Trigonal MgZn3S3Te from first principles

The starting structure is that of ZnS (P6_3mc), with 1/4 of the Zn replaced by Mg and 1/4 of the S replaced by Te in one ordered arrangement.

How was it computed?
PBEsol: plane-wave DFT (our DFT code), gave the structure
HSE06: hybrid DFT (VASP), at the PBEsol geometry
MACE-MPA-0: machine-learned potential, relaxed for itself
LAK: meta-GGA DFT (VASP), at the PBEsol geometry

Computing times, on virtual CPUs of a shared Intel Xeon (Granite Rapids) server
Method | k-points | One run
PBEsol (our DFT code) | 8×8×2 | 62 s on 1 CPU
LAK (VASP) | 8×8×2 | not given
HSE06 (VASP) | 4×4×1 | not given
MACE-MPA-0 | n/a | under 1 s on 1 CPU
One run is the wall time to compute the 8-atom cell from scratch, at fixed geometry with those k-points, plus any analysis of its bands, orbitals and charges, which differs between methods.

Spin-orbit coupling is left out of the properties listed below, though the crystal holds Te. The formation energy's elemental references include the S8 molecule.

Where are the atoms?
The crystal is trigonal (P3m1). Its primitive cell in POSCAR format:
MgZn3S3Te
1.0
1.9848 3.4377 0
1.9848 -3.4377 0
0 0 -12.9671
Mg S Zn Te
1 3 3 1
Direct
0 0 0.9925
0.6667 0.3333 0.931
0 0 0.6991
0 0 0.1819
0.6667 0.3333 0.7517
0.3333 0.6667 0.235
0 0 0.5215
0.3333 0.6667 0.4373

Mg has 4 S at 2.43 to 2.46 Å.

What is known of its stability?
At 0 K, PBEsol finds no imaginary vibration at the zone centre.

What does the calculation predict?
Property | Method and value
Band gap (eV) | PBEsol gives 0.32, HSE06 gives 1.36, LAK gives 1.13
Formation energy (eV/atom) | PBEsol gives −0.816, MACE-MPA-0 gives −0.841
Volume per atom (Å³) | PBEsol gives 22.12, MACE-MPA-0 gives 23.14
Bulk modulus (GPa) | PBEsol gives 63, MACE-MPA-0 gives 54
Harmonic-mean electron mass (m_e) | PBEsol gives 0.150, LAK gives 0.229
Harmonic-mean hole mass (m_e) | PBEsol gives 0.27, LAK gives 0.34
Shear modulus (GPa) | PBEsol gives 26, MACE-MPA-0 gives 22

In PBEsol the gap is direct; the valence edge is mainly Te p; the conduction edge is mainly Zn s and S s.